Relaxed structures: Al3InAsSb3

Films of Al3InAsSb3 with (11-20) faces were cut to different thicknesses. Each has the bulk's composition, and bare surfaces. Indices refer to the conventional cell of the ordered crystal (R3m). On the cubic axes of the simpler crystal in which In and Al aren't told apart, (11-20) is of the type {110}. The in-plane lattice was held at the bulk's, and all atoms relaxed.

The (11-20) surface of Al3InAsSb3 (R3m), 4.3 Å film, relaxed in PBEsol:
8
Lattice="8.669 0.0001 0 -0.0145 6.1247 0 0 0 17.1747" pbc="T T F"
Sb 1.474 3.109 6.297
Al 3.202 1.386 7.336
Sb 0.611 1.449 8.587
Al 2.993 3.778 8.587
In 8.518 4.491 8.587
As 4.476 5.792 8.587
Al 3.202 1.386 9.839
Sb 1.474 3.109 10.878

The (11-20) surface of Al3InAsSb3 (R3m), 8.7 Å film, relaxed in PBEsol:
16
Lattice="8.669 0.0001 0 -0.0145 6.1247 0 0 0 21.508" pbc="T T F"
Sb 1.591 2.673 6.904
Al 4.002 2.044 7.64
In 5.947 3.923 8.235
Sb 0.28 0.462 8.281
Al 2.231 4.77 8.701
As 4.435 6.057 8.765
Al 0.479 1.446 10.747
Sb 6.983 3.124 10.713
Al 4.814 1.446 10.761
Sb 2.648 3.124 10.795
As 0.101 6.057 12.743
Al 6.566 4.77 12.807
Sb 4.615 0.462 13.227
In 1.612 3.923 13.273
Al 8.337 2.044 13.868
Sb 5.926 2.673 14.604

The (11-20) surface of Al3InAsSb3 (R3m), 13.0 Å film, relaxed in PBEsol:
24
Lattice="8.669 0.0001 0 -0.0145 6.1247 0 0 0 25.8414" pbc="T T F"
Sb 1.471 2.538 6.773
Al 3.897 2.089 7.631
Sb 0.15 0.379 8.301
In 5.842 3.997 8.354
Al 2.077 4.651 8.556
As 4.25 6.066 8.728
Al 4.622 1.53 10.674
Sb 2.404 3.07 10.697
Al 0.307 1.42 10.77
Sb 6.873 3.085 10.81
As 0.196 0.108 12.921
Sb 4.675 0.146 12.921
In 2.355 4.715 12.921
Al 6.851 4.751 12.921
Sb 6.873 3.085 15.031
Al 0.307 1.42 15.072
Sb 2.404 3.07 15.144
Al 4.622 1.53 15.167
As 4.25 6.066 17.114
Al 2.077 4.651 17.285
Sb 0.15 0.379 17.54
In 5.842 3.997 17.487
Al 3.897 2.089 18.21
Sb 1.471 2.538 19.068

The (11-20) surface of Al3InAsSb3 (R3m), 17.3 Å film, relaxed in PBEsol:
32
Lattice="8.669 0.0001 0 -0.0145 6.1247 0 0 0 30.1747" pbc="T T F"
Sb 1.399 2.523 6.804
Al 3.823 2.061 7.637
Sb 0.094 0.338 8.288
In 5.755 3.984 8.325
Al 2.033 4.63 8.603
As 4.191 6.062 8.78
Al 0.237 1.398 10.741
Al 4.553 1.514 10.741
Sb 2.333 3.047 10.748
Sb 6.807 3.069 10.762
As 0.136 0.09 12.884
Al 6.772 4.738 12.854
Sb 4.603 0.126 12.999
In 2.293 4.687 12.981
Al 0.194 1.54 14.93
Sb 6.69 3.068 14.935
Al 4.528 1.54 15.245
Sb 2.355 3.068 15.24
Sb 0.268 0.126 17.176
In 6.627 4.687 17.194
As 4.47 0.09 17.291
Al 2.437 4.738 17.321
Al 4.572 1.398 19.434
Al 0.219 1.514 19.433
Sb 6.668 3.047 19.426
Sb 2.473 3.069 19.413
As 8.525 6.062 21.394
Al 6.368 4.63 21.571
In 1.42 3.984 21.85
Sb 4.428 0.338 21.887
Al 8.158 2.061 22.538
Sb 5.733 2.523 23.371
